Relaxed structures: TiWRu2

Films of TiWRu2 with (110) faces were cut to different thicknesses. Each has the bulk's composition, and bare surfaces. The in-plane lattice was held at the bulk's, and all atoms relaxed.

The (110) surface of TiWRu2 (P4/mmm), 6.3 Å film, relaxed in PBEsol (VASP):
12
Lattice="6.5578 0 0 0 4.1785 0 0 0 17.1785" pbc="T T F"
Ti 0 2.089 6.34
Ru 1.625 0 6.565
Ru 4.933 0 6.565
W 3.279 2.089 6.736
Ti 0 0 8.589
W 3.279 0 8.589
Ru 1.455 2.089 8.589
Ru 5.103 2.089 8.589
W 3.279 2.089 10.442
Ru 1.625 0 10.614
Ru 4.933 0 10.614
Ti 0 2.089 10.839

The (110) surface of TiWRu2 (P4/mmm), 6.3 Å film, relaxed in PBE (CP2K):
12
Lattice="6.6328 0 0 0 4.229 0 0 0 17.1785" pbc="T T F"
Ti 0 2.114 6.314
Ru 1.656 0 6.539
Ru 4.977 0 6.539
W 3.316 2.114 6.735
Ti 0 0 8.589
W 3.316 0 8.589
Ru 1.47 2.114 8.589
Ru 5.162 2.114 8.589
W 3.316 2.114 10.444
Ru 1.656 0 10.64
Ru 4.977 0 10.64
Ti 0 2.114 10.864

The (110) surface of TiWRu2 (P4/mmm), 8.4 Å film, relaxed in PBEsol (VASP):
16
Lattice="6.5578 0 0 0 4.1785 0 0 0 19.2678" pbc="T T F"
Ti 0 2.089 6.297
Ru 1.679 0 6.556
Ru 4.879 0 6.556
W 3.279 2.089 6.818
Ti 0 0 8.477
Ru 1.444 2.089 8.59
Ru 5.114 2.089 8.59
W 3.279 0 8.721
W 3.279 2.089 10.546
Ru 1.444 0 10.678
Ru 5.114 0 10.678
Ti 0 2.089 10.791
W 3.279 0 12.449
Ru 1.679 2.089 12.711
Ru 4.879 2.089 12.711
Ti 0 0 12.97

The (110) surface of TiWRu2 (P4/mmm), 8.4 Å film, relaxed in PBE (CP2K):
16
Lattice="6.6328 0 0 0 4.229 0 0 0 19.2678" pbc="T T F"
Ti 0 2.114 6.261
Ru 1.713 0 6.522
Ru 4.92 0 6.522
W 3.316 2.114 6.801
Ti 0 0 8.458
Ru 1.464 2.114 8.577
Ru 5.169 2.114 8.577
W 3.316 0 8.719
W 3.316 2.114 10.548
Ru 1.464 0 10.691
Ru 5.169 0 10.691
Ti 0 2.114 10.81
W 3.316 0 12.466
Ru 1.713 2.114 12.746
Ru 4.92 2.114 12.746
Ti 0 0 13.007

The (110) surface of TiWRu2 (P4/mmm), 10.4 Å film, relaxed in PBEsol (VASP):
20
Lattice="6.5578 0 0 0 4.1785 0 0 0 21.357" pbc="T T F"
Ti 0 2.089 6.296
Ru 1.656 0 6.573
Ru 4.901 0 6.573
W 3.279 2.089 6.768
Ti 0 0 8.476
Ru 1.479 2.089 8.592
Ru 5.079 2.089 8.592
W 3.279 0 8.699
Ru 1.489 0 10.679
Ru 5.069 0 10.679
Ti 0 2.089 10.679
W 3.279 2.089 10.679
W 3.279 0 12.658
Ru 1.479 2.089 12.765
Ru 5.079 2.089 12.765
Ti 0 0 12.881
W 3.279 2.089 14.589
Ru 1.656 0 14.784
Ru 4.901 0 14.784
Ti 0 2.089 15.061

The (110) surface of TiWRu2 (P4/mmm), 10.4 Å film, relaxed in PBE (CP2K):
20
Lattice="6.6328 0 0 0 4.229 0 0 0 21.357" pbc="T T F"
Ti 0 2.114 6.251
Ru 1.694 0 6.524
Ru 4.939 0 6.524
W 3.316 2.114 6.745
Ti 0 0 8.444
Ru 1.497 2.114 8.566
Ru 5.136 2.114 8.566
W 3.316 0 8.69
Ru 1.508 0 10.679
Ru 5.124 0 10.679
Ti 0 2.114 10.679
W 3.316 2.114 10.679
W 3.316 0 12.667
Ru 1.497 2.114 12.791
Ru 5.136 2.114 12.791
Ti 0 0 12.913
W 3.316 2.114 14.612
Ru 1.694 0 14.833
Ru 4.939 0 14.833
Ti 0 2.114 15.106

The (110) surface of TiWRu2 (P4/mmm), 12.5 Å film, relaxed in PBEsol (VASP):
24
Lattice="6.5578 0 0 0 4.1785 0 0 0 23.4463" pbc="T T F"
Ti 0 2.089 6.299
Ru 1.656 0 6.574
Ru 4.902 0 6.574
W 3.279 2.089 6.771
Ti 0 0 8.479
Ru 1.474 2.089 8.59
Ru 5.083 2.089 8.59
W 3.279 0 8.694
W 3.279 2.089 10.65
Ru 1.516 0 10.683
Ru 5.041 0 10.683
Ti 0 2.089 10.668
Ti 0 0 12.778
W 3.279 0 12.797
Ru 1.516 2.089 12.763
Ru 5.041 2.089 12.763
W 3.279 2.089 14.753
Ru 1.474 0 14.856
Ru 5.083 0 14.856
Ti 0 2.089 14.967
W 3.279 0 16.675
Ru 1.656 2.089 16.872
Ru 4.902 2.089 16.872
Ti 0 0 17.147

The (110) surface of TiWRu2 (P4/mmm), 12.5 Å film, relaxed in PBE (CP2K):
24
Lattice="6.6328 0 0 0 4.229 0 0 0 23.4463" pbc="T T F"
Ti 0 2.114 6.242
Ru 1.69 0 6.511
Ru 4.943 0 6.511
W 3.316 2.114 6.735
Ti 0 0 8.437
Ru 1.492 2.114 8.553
Ru 5.141 2.114 8.553
W 3.316 0 8.661
W 3.316 2.114 10.629
Ru 1.542 0 10.671
Ru 5.091 0 10.671
Ti 0 2.114 10.657
Ti 0 0 12.789
W 3.316 0 12.817
Ru 1.542 2.114 12.775
Ru 5.091 2.114 12.775
W 3.316 2.114 14.785
Ru 1.492 0 14.894
Ru 5.141 0 14.894
Ti 0 2.114 15.009
W 3.316 0 16.712
Ru 1.69 2.114 16.935
Ru 4.943 2.114 16.935
Ti 0 0 17.204
